Relaxed structures: La3Ga

Films of La3Ga with (111) faces were cut to different thicknesses. Each has the bulk's composition, and bare surfaces. The in-plane lattice was held at the bulk's, and all atoms relaxed.

La3Ga (Pm-3m), relaxed in PBE (Quantum ESPRESSO):
{"group": "Pm-3m", "cell": {"a": 4.953}, "sites": [["Ga", "1a", 0, 0, 0], ["La", "3c", 0, 0.5, 0.5]]}

The (111) surface of La3Ga (Pm-3m), 5.7 Å film, relaxed in PBE (Quantum ESPRESSO):
8
Lattice="7.0042 0 0 -3.5021 6.0658 0 0 0 15.8585" pbc="T T F"
La 0 2.122 6.53
La -1.665 5.005 6.53
La 1.665 5.005 6.53
Ga 3.502 2.022 6.835
Ga 0 4.044 9.024
La 1.837 1.061 9.328
La 5.167 1.061 9.328
La 3.502 3.944 9.328

The (111) surface of La3Ga (Pm-3m), 8.6 Å film, relaxed in PBE (Quantum ESPRESSO):
12
Lattice="7.0042 0 0 -3.5021 6.0658 0 0 0 18.717" pbc="T T F"
La 0 2.145 6.498
La -1.644 4.993 6.498
La 1.644 4.993 6.498
Ga 3.502 2.022 6.749
La 1.751 1.011 9.358
La 5.253 1.011 9.358
Ga 0 4.044 9.358
La 3.502 4.044 9.358
Ga 0 0 11.968
La -1.644 3.094 12.219
La 1.644 3.094 12.219
La 0 5.943 12.219

The (111) surface of La3Ga (Pm-3m), 11.4 Å film, relaxed in PBE (Quantum ESPRESSO):
16
Lattice="7.0042 0 0 -3.5021 6.0658 0 0 0 21.5755" pbc="T T F"
La 0 2.142 6.501
La -1.647 4.995 6.501
La 1.647 4.995 6.501
Ga 3.502 2.022 6.8
Ga 0 4.044 9.186
La 1.757 1.014 9.324
La 5.247 1.014 9.324
La 3.502 4.037 9.324
La 3.502 0.007 12.251
La 1.757 3.029 12.251
La 5.247 3.029 12.251
Ga 0 0 12.39
Ga 3.502 2.022 14.775
La 0 1.902 15.074
La -1.855 5.115 15.074
La 1.855 5.115 15.074

The (111) surface of La3Ga (Pm-3m), 14.3 Å film, relaxed in PBE (Quantum ESPRESSO):
20
Lattice="7.0042 0 0 -3.5021 6.0658 0 0 0 24.434" pbc="T T F"
La 0 2.141 6.498
La -1.648 4.995 6.498
La 1.648 4.995 6.498
Ga 3.502 2.022 6.798
Ga 0 4.044 9.238
La 1.744 1.007 9.34
La 5.26 1.007 9.34
La 3.502 4.052 9.34
Ga 0 0 12.217
La 3.502 0 12.217
La -1.751 3.033 12.217
La 1.751 3.033 12.217
La 0 2.014 15.094
La -1.758 5.059 15.094
La 1.758 5.059 15.094
Ga 3.502 2.022 15.196
Ga 0 4.044 17.636
La 1.854 1.07 17.936
La 5.15 1.07 17.936
La 3.502 3.925 17.936
